Trigonal Sn2Mo2S3Se4Te from first principles

This crystal was modelled from Mo4S3Se4Te (P3m1; itself made from MoS2 by substitution) by making a 2 + 2 superlattice of Mo and Pt (0001) planes (on the ordered crystal's own axes), then replacing Pt by Sn.

The geometry is from r2SCAN+D3(BJ) (500 eV cutoff) under symmetry constraints. Values from PBE+D3(BJ) follow a separate relaxation.

Computing times, on virtual CPUs of a shared Intel Xeon (Granite Rapids) server
Method | k-points | One run
r2SCAN+D3(BJ) | 11×11×1 | 3 min on 1 CPU
PBE+D3(BJ) | 11×11×1 | 1.7 min on 1 CPU
r2SCAN+rVV10 | 11×11×1 | 81 s on 1 CPU
One run is the wall time to compute the 12-atom cell from scratch, at fixed geometry with those k-points, plus any analysis of its bands, orbitals and charges, which differs between methods.

A machine-learned potential finds that this structure, once disturbed, distorts and gains at least 17 meV per atom. The density of states is a broadened average over interpolated bands, and can be 20% or more from the value at the Fermi level itself. The formation energy's elemental references include the S8 molecule.

{"space_group": "P3m1 (No. 156)", "abc_angstrom": [3.439, 3.439, 26.1], "angles": [90, 90, 120], "sites": [["S", "1a", 0, 0, 0.563], ["S", "1c", 0.6667, 0.3333, 0.9303], ["S", "1a", 0, 0, 0.2029], ["Se", "1a", 0, 0, 0.6813], ["Se", "1c", 0.6667, 0.3333, 0.8002], ["Se", "1c", 0.6667, 0.3333, 0.3215], ["Se", "1c", 0.6667, 0.3333, 0.445], ["Sn", "1a", 0, 0, 0.868], ["Mo", "1c", 0.6667, 0.3333, 0.6189], ["Mo", "1a", 0, 0, 0.3833], ["Sn", "1c", 0.6667, 0.3333, 0.1427], ["Te", "1a", 0, 0, 0.0429]]}

Formation energy (eV/atom): r2SCAN+D3(BJ) gives −0.405, PBE+D3(BJ) gives −0.384
Volume per atom (Å³): r2SCAN+D3(BJ) gives 22.28, PBE+D3(BJ) gives 21.45
Density of states within 0.4 eV of E_F (states/eV per atom): r2SCAN+D3(BJ) gives 0.21, PBE+D3(BJ) gives 0.25

It has no band gap in r2SCAN+D3(BJ).